Relaxed structures: Ta2NbC3

In Ta2NbC3, one Nb atom in 4 was replaced by Ti or Sn. All runs used one cell of 24 atoms, in which the atoms and the lattice relaxed.

Ti substituting for Nb in Ta2NbC3 (P-3m1), 1 in 4, relaxed in PBEsol:
{"group": "P-3m1", "cell": {"a": 6.27, "c": 7.672}, "sites": [["C", "1a", 0, 0, 0], ["C", "2d", "1/3", "2/3", 0.3311], ["C", "3e", 0, 0.5, 0], ["C", "6i", 0.1649, 0.3298, 0.6666], ["Nb", "3f", 0, 0.5, 0.5], ["Ta", "2d", "1/3", "2/3", 0.8332], ["Ta", "6i", 0.1661, 0.3321, 0.1688], ["Ti", "1b", 0, 0, 0.5]]}

Sn substituting for Nb in Ta2NbC3 (P-3m1), 1 in 4, relaxed in r2SCAN:
{"group": "P-3m1", "cell": {"a": 6.353, "c": 7.767}, "sites": [["C", "1a", 0, 0, 0], ["C", "2d", "1/3", "2/3", 0.3317], ["C", "3e", 0, 0.5, 0], ["C", "6i", 0.1673, 0.3346, 0.6711], ["Nb", "3f", 0, 0.5, 0.5], ["Sn", "1b", 0, 0, 0.5], ["Ta", "2d", "1/3", "2/3", 0.8424], ["Ta", "6i", 0.1691, 0.3383, 0.1637]]}

Sn substituting for Nb in Ta2NbC3 (P-3m1), 1 in 4, relaxed in PBEsol:
{"group": "P-3m1", "cell": {"a": 6.32, "c": 7.722}, "sites": [["C", "1a", 0, 0, 0], ["C", "2d", "1/3", "2/3", 0.3323], ["C", "3e", 0, 0.5, 0], ["C", "6i", 0.1677, 0.3354, 0.6709], ["Nb", "3f", 0, 0.5, 0.5], ["Sn", "1b", 0, 0, 0.5], ["Ta", "2d", "1/3", "2/3", 0.8415], ["Ta", "6i", 0.1689, 0.3379, 0.1638]]}
